Relaxed structures: Cu2Ga2SeSTe2

In Cu2Ga2SeSTe2, every Ga atom was replaced by Al, Sc or In. Each began in the structure of Cu2Ga2SeSTe2, and the atoms and the lattice relaxed within its symmetry.

Cu2Ga2SeSTe2 (C2), relaxed in r2SCAN (our DFT code):
{"group": "C2", "cell": {"a": 12.721, "b": 5.78, "c": 5.74, "beta": 116.48}, "sites": [["Cu", "4c", 0.1063, 0.2617, 0.8393], ["Ga", "4c", 0.1162, 0.7411, 0.372], ["S", "2b", 0, 0.5052, 0.5], ["Se", "2a", 0, 0.9969, 0], ["Te", "4c", 0.2499, 0.4962, 0.2327]]}

Cu2Ga2SeSTe2 (C2), relaxed in vdW-DF3-opt1 (Quantum ESPRESSO):
{"group": "C2", "cell": {"a": 12.719, "b": 5.749, "c": 5.72, "beta": 116.3}, "sites": [["Cu", "4c", 0.104, 0.2613, 0.8364], ["Ga", "4c", 0.1169, 0.7413, 0.3723], ["S", "2b", 0, 0.5021, 0.5], ["Se", "2a", 0, 0.0016, 0], ["Te", "4c", 0.2498, 0.4955, 0.2281]]}

Cu2Ga2SeSTe2 (C2), relaxed in r2SCAN+D3(BJ)-ATM (our DFT code):
{"group": "C2", "cell": {"a": 12.666, "b": 5.755, "c": 5.716, "beta": 116.48}, "sites": [["Cu", "4c", 0.106, 0.2615, 0.8392], ["Ga", "4c", 0.1162, 0.7412, 0.3721], ["S", "2b", 0, 0.5051, 0.5], ["Se", "2a", 0, 0.9973, 0], ["Te", "4c", 0.2498, 0.4962, 0.2323]]}

Cu2Al2SeSTe2 (C2), relaxed in PBEsol (our DFT code):
{"group": "C2", "cell": {"a": 12.642, "b": 5.696, "c": 5.721, "beta": 116.55}, "sites": [["Al", "4c", 0.1133, 0.74, 0.8694], ["Cu", "4c", 0.1067, 0.2626, 0.3403], ["S", "2a", 0, 0.5047, 0], ["Se", "2b", 0, 0.9984, 0.5], ["Te", "4c", 0.2499, 0.9959, 0.2653]]}

Cu2Al2SeSTe2 (C2), relaxed in r2SCAN+D3(BJ)-ATM (our DFT code):
{"group": "C2", "cell": {"a": 12.635, "b": 5.734, "c": 5.733, "beta": 116.65}, "sites": [["Al", "4c", 0.1131, 0.7403, 0.3693], ["Cu", "4c", 0.1073, 0.2624, 0.8406], ["S", "2b", 0, 0.5102, 0.5], ["Se", "2a", 0, 0.9925, 0], ["Te", "4c", 0.25, 0.9959, 0.7614]]}

Cu2Al2SeSTe2 (C2), relaxed in HSE06 (our DFT code):
{"group": "C2", "cell": {"a": 12.685, "b": 5.821, "c": 5.776, "beta": 116.69}, "sites": [["Al", "4c", 0.1134, 0.7407, 0.3696], ["Cu", "4c", 0.1083, 0.2623, 0.8424], ["S", "2b", 0, 0.5163, 0.5], ["Se", "2a", 0, 0.9859, 0], ["Te", "4c", 0.2499, 0.9959, 0.7574]]}

Cu2Al2SeSTe2 (C2), relaxed in HISS (our DFT code):
{"group": "C2", "cell": {"a": 12.645, "b": 5.811, "c": 5.761, "beta": 116.72}, "sites": [["Al", "4c", 0.1133, 0.7406, 0.3697], ["Cu", "4c", 0.1089, 0.2623, 0.8435], ["S", "2b", 0, 0.5179, 0.5], ["Se", "2a", 0, 0.9839, 0], ["Te", "4c", 0.2499, 0.9962, 0.7557]]}

Cu2Sc2SeSTe2 (C2), relaxed in PBEsol (our DFT code):
{"group": "C2", "cell": {"a": 13.46, "b": 4.183, "c": 6.227, "beta": 106.34}, "sites": [["Cu", "4c", 0.1018, 0.6743, 0.3489], ["S", "2b", 0, 0.3766, 0.5], ["Sc", "4c", 0.1144, 0.459, 0.8743], ["Se", "2a", 0, 0.943, 0], ["Te", "4c", 0.2248, 0.9569, 0.713]]}

Cu2Sc2SeSTe2 (C2), relaxed in r2SCAN+D3(BJ)-ATM (our DFT code):
{"group": "C2", "cell": {"a": 13.55, "b": 4.19, "c": 6.359, "beta": 106.21}, "sites": [["Cu", "4c", 0.103, 0.681, 0.3515], ["S", "2b", 0, 0.3879, 0.5], ["Sc", "4c", 0.1147, 0.4543, 0.8697], ["Se", "2a", 0, 0.9374, 0], ["Te", "4c", 0.2271, 0.952, 0.7197]]}

Cu2Sc2SeSTe2 (C2), relaxed in HSE06 (our DFT code):
{"group": "C2", "cell": {"a": 13.715, "b": 4.187, "c": 6.446, "beta": 106.39}, "sites": [["Cu", "4c", 0.1044, 0.684, 0.3561], ["S", "2b", 0, 0.3856, 0.5], ["Sc", "4c", 0.1145, 0.455, 0.8649], ["Se", "2a", 0, 0.9312, 0], ["Te", "4c", 0.2278, 0.9525, 0.7253]]}

Cu2Sc2SeSTe2 (C2), relaxed in HISS (our DFT code):
{"group": "C2", "cell": {"a": 13.7, "b": 4.175, "c": 6.48, "beta": 106.29}, "sites": [["Cu", "4c", 0.1056, 0.6879, 0.3582], ["S", "2b", 0, 0.3921, 0.5], ["Sc", "4c", 0.1143, 0.4504, 0.8636], ["Se", "2a", 0, 0.9293, 0], ["Te", "4c", 0.2287, 0.951, 0.7284]]}

Cu2In2SeSTe2 (C2), relaxed in PBEsol (our DFT code):
{"group": "C2", "cell": {"a": 13.221, "b": 5.886, "c": 5.929, "beta": 116.49}, "sites": [["Cu", "4c", 0.1059, 0.2606, 0.3397], ["In", "4c", 0.1171, 0.7411, 0.871], ["S", "2a", 0, 0.4745, 0], ["Se", "2b", 0, 0.029, 0.5], ["Te", "4c", 0.2496, 0.9965, 0.2945]]}

Cu2In2SeSTe2 (C2), relaxed in vdW-DF3-opt1 (Quantum ESPRESSO):
{"group": "C2", "cell": {"a": 13.271, "b": 5.909, "c": 5.955, "beta": 116.44}, "sites": [["Cu", "4c", 0.1045, 0.2605, 0.3375], ["In", "4c", 0.1176, 0.7414, 0.8709], ["S", "2a", 0, 0.4762, 0], ["Se", "2b", 0, 0.0283, 0.5], ["Te", "4c", 0.2496, 0.9958, 0.2945]]}

Cu2In2SeSTe2 (C2), relaxed in r2SCAN+D3(BJ)-ATM (our DFT code):
{"group": "C2", "cell": {"a": 13.249, "b": 5.915, "c": 5.958, "beta": 116.61}, "sites": [["Cu", "4c", 0.1062, 0.2606, 0.34], ["In", "4c", 0.117, 0.7412, 0.871], ["S", "2a", 0, 0.4786, 0], ["Se", "2b", 0, 0.0244, 0.5], ["Te", "4c", 0.2497, 0.9967, 0.2906]]}

Cu2In2SeSTe2 (C2), relaxed in HSE06 (our DFT code):
{"group": "C2", "cell": {"a": 13.35, "b": 5.976, "c": 5.988, "beta": 116.46}, "sites": [["Cu", "4c", 0.1066, 0.2605, 0.3402], ["In", "4c", 0.1176, 0.7415, 0.8717], ["S", "2a", 0, 0.4876, 0], ["Se", "2b", 0, 0.0156, 0.5], ["Te", "4c", 0.2497, 0.9964, 0.2858]]}

Cu2In2SeSTe2 (C2), relaxed in HISS (our DFT code):
{"group": "C2", "cell": {"a": 13.285, "b": 5.955, "c": 5.961, "beta": 116.47}, "sites": [["Cu", "4c", 0.1068, 0.2607, 0.3407], ["In", "4c", 0.1176, 0.7414, 0.8718], ["S", "2a", 0, 0.4907, 0], ["Se", "2b", 0, 0.0122, 0.5], ["Te", "4c", 0.2497, 0.9965, 0.2833]]}

Cu2Sc2SeSTe2 (C2), held on the lattice of Cu2Ga2SeSTe2, relaxed in r2SCAN (our DFT code):
{"group": "C2", "cell": {"a": 12.723, "b": 5.781, "c": 5.74, "beta": 116.48}, "sites": [["Cu", "4c", 0.1091, 0.2899, 0.8754], ["S", "2b", 0, 0.4631, 0.5], ["Sc", "4c", 0.1047, 0.7177, 0.3448], ["Se", "2a", 0, 0.0219, 0], ["Te", "4c", 0.2312, 0.9999, 0.7557]]}

Cu2Sc2SeSTe2 (C2), held on the lattice of Cu2Ga2SeSTe2, relaxed in PBEsol (our DFT code):
{"group": "C2", "cell": {"a": 12.673, "b": 5.724, "c": 5.697, "beta": 116.34}, "sites": [["Cu", "4c", 0.1091, 0.3017, 0.8862], ["S", "2b", 0, 0.4583, 0.5], ["Sc", "4c", 0.1038, 0.7074, 0.3357], ["Se", "2a", 0, 0.0227, 0], ["Te", "4c", 0.2235, 0.0004, 0.7484]]}

Cu2Sc2SeSTe2 (C2), held on the lattice of Cu2Ga2SeSTe2, relaxed in r2SCAN+D3(BJ)-ATM (our DFT code):
{"group": "C2", "cell": {"a": 12.667, "b": 5.754, "c": 5.715, "beta": 116.48}, "sites": [["Cu", "4c", 0.109, 0.2944, 0.8808], ["S", "2b", 0, 0.4608, 0.5], ["Sc", "4c", 0.1045, 0.7138, 0.3423], ["Se", "2a", 0, 0.0211, 0], ["Te", "4c", 0.2281, 0.0008, 0.7528]]}

Cu2Sc2SeSTe2 (C2), held on the lattice of Cu2Ga2SeSTe2, relaxed in HSE06 (our DFT code):
{"group": "C2", "cell": {"a": 12.736, "b": 5.834, "c": 5.765, "beta": 116.52}, "sites": [["Cu", "4c", 0.1082, 0.282, 0.8702], ["S", "2b", 0, 0.4705, 0.5], ["Sc", "4c", 0.1068, 0.724, 0.3533], ["Se", "2a", 0, 0.0151, 0], ["Te", "4c", 0.2357, 0.0012, 0.7602]]}

Cu2Sc2SeSTe2 (C2), held on the lattice of Cu2Ga2SeSTe2, relaxed in HISS (our DFT code):
{"group": "C2", "cell": {"a": 12.656, "b": 5.817, "c": 5.74, "beta": 116.56}, "sites": [["Cu", "4c", 0.1083, 0.2762, 0.8633], ["S", "2b", 0, 0.4734, 0.5], ["Sc", "4c", 0.1071, 0.7287, 0.3558], ["Se", "2a", 0, 0.0172, 0], ["Te", "4c", 0.2392, 0.9998, 0.7645]]}
